Relaxed structures: Nb4Co5Sb5

In Nb4Co5Sb5, one Nb atom in 8 was replaced by Ti or Zr. All runs used one cell of 28 atoms, in which the atoms and the lattice relaxed.

Nb4Co5Sb5 (I-4), relaxed in PBEsol:
{"group": "I-4", "cell": {"a": 9.218, "c": 5.883}, "sites": [["Co", "2c", 0, 0.5, 0.25], ["Co", "8g", 0.1075, 0.2129, 0.7724], ["Nb", "8g", 0.0963, 0.6987, 0.995], ["Sb", "2a", 0, 0, 0], ["Sb", "8g", 0.0909, 0.7188, 0.4938]]}

Ti substituting for Nb in Nb4Co5Sb5 (I-4), 1 in 8, spin-polarized, relaxed in PBEsol:
28
Lattice="-4.6063 4.6014 2.9339 4.613 4.6061 2.937 0.0027 9.2135 -5.8803" pbc="T T T"
Nb -0.884 11.034 -4.38
Co 0.988 11.874 -3.087
Co -2.64 10.196 -2.817
Nb -1.831 8.321 -1.502
Ti 1.851 10.092 -1.509
Sb 2.599 12.954 -1.511
Sb -2.585 14.651 -1.492
Sb 0.853 7.228 -1.435
Sb -0.801 11.203 -1.442
Nb -3.705 11.983 -1.446
Co 3.639 11.18 -0.125
Co -0.007 9.203 0.011
Co 1.958 5.603 0.13
Co -1.94 12.815 0.115
Nb 2.778 3.723 1.44
Nb -2.778 5.49 1.436
Sb -2.021 8.376 1.429
Sb 2.02 10.05 1.404
Sb -0.004 4.608 1.458
Sb 3.772 6.623 1.504
Nb 0.882 7.388 1.495
Nb -0.879 11.04 1.491
Sb -0.009 13.822 1.465
Co -0.998 6.566 2.807
Co 0.994 11.854 2.806
Co 4.613 4.606 2.936
Co 2.645 8.223 3.064
Sb 0.841 7.189 4.44

Zr substituting for Nb in Nb4Co5Sb5 (I-4), 1 in 8, relaxed in PBEsol:
28
Lattice="-4.6284 4.6213 2.9476 4.6289 4.6185 2.9529 -0.0062 9.2399 -5.9008" pbc="T T T"
Nb -0.898 11.08 -4.404
Co 0.967 11.947 -3.127
Co -2.663 10.23 -2.834
Nb -1.831 8.348 -1.499
Zr 1.844 10.12 -1.502
Sb -0.848 11.24 -1.464
Sb 2.613 13.02 -1.514
Sb -2.616 14.699 -1.522
Sb 0.857 7.218 -1.427
Nb -3.735 12.022 -1.444
Co 3.674 11.238 -0.09
Co -0.045 9.216 0.046
Co 1.965 5.617 0.138
Co -1.946 12.814 0.094
Nb 2.784 3.735 1.447
Nb -2.796 5.509 1.448
Sb -2.045 8.399 1.45
Sb -0.012 4.638 1.451
Sb 3.778 6.641 1.512
Nb 0.877 7.414 1.51
Sb 2.029 10.085 1.457
Nb -0.888 11.069 1.5
Sb 0.018 13.85 1.478
Co -1.004 6.59 2.819
Co 0.991 11.888 2.833
Co 2.649 8.246 3.087
Sb 0.836 7.217 4.464
Co -0.002 9.243 5.893
